Crystal record: PbSrHfSnO6 (Pmmm)

PbSrHfSnO6 was derived from BaSrTi2O6 (P4mm; itself made from BaTiO3 by substitution) by replacing 50% of the Ti by Hf in an ordered pattern, then replacing Ti by Sn, then replacing Ba by Pb.

Method
The geometry is from r2SCAN (our DFT code, 500 eV cutoff) under symmetry constraints. Single-point runs followed with the hybrid HSE06@PBE (GPAW). Values from PBE (our DFT code) and the machine-learned potential MACE-MPA-0 follow a separate relaxation.

Computing times, on virtual CPUs of a shared Intel Xeon (Granite Rapids) server
Method | k-points | One run
r2SCAN (our DFT code) | 4×4×6 | 32 s on 1 CPU
r2SCAN (VASP) | 4×4×6 | not given
PBE (our DFT code) | 4×4×6 | 17 s on 1 CPU
r2SCAN+rVV10 (our DFT code) | 4×4×6 | 81 s on 4 CPUs
HSE06@PBE (GPAW) | 2×2×3 | not given
MACE-MPA-0 | n/a | under 1 s on 1 CPU
One run is the wall time to compute the 10-atom cell from scratch, at fixed geometry with those k-points, plus any analysis of its bands, orbitals and charges, which differs between methods.

A machine-learned potential finds that this structure, once disturbed, distorts and gains at least 30 meV per atom. Spin-orbit coupling is left out of the properties listed below, though the crystal holds Pb.

Structure
The crystal is orthorhombic, Pmmm (No. 47), with a = 4.115 Å, b = 5.775 Å, c = 5.784 Å. Its sites are O 4v (1/2, 0.248, 0.245), 1c (0, 0, 1/2), 1e (0, 1/2, 0); Hf 1d (1/2, 0, 1/2); Sn 1f (1/2, 1/2, 0); Sr 1a (0, 0, 0); Pb 1g (0, 1/2, 1/2). Hf has 6 O at 2.05 to 2.06 Å; Sn has 6 O at 2.03 to 2.06 Å.

Properties
Property | r2SCAN | HSE06@PBE | PBE | MACE-MPA-0
Band gap (eV) | 3.94 | 4.63 | 3.25 | n/a
Formation energy (eV/atom) | −2.598 | n/a | −2.325 | −2.524
Volume per atom (Å³) | 13.74 | n/a | 14.14 | 14.07
Harmonic-mean electron mass (m_e) | 0.527 | n/a | 0.497 | n/a
Highest TO phonon at Γ (cm⁻¹) | n/a | n/a | 777 | 763

In r2SCAN the valence edge is mainly O p and Pb s; the conduction edge is mainly Pb p.

Stability
At 0 K, PBE finds it unstable, with imaginary vibration at the zone centre (down to 147i cm⁻¹).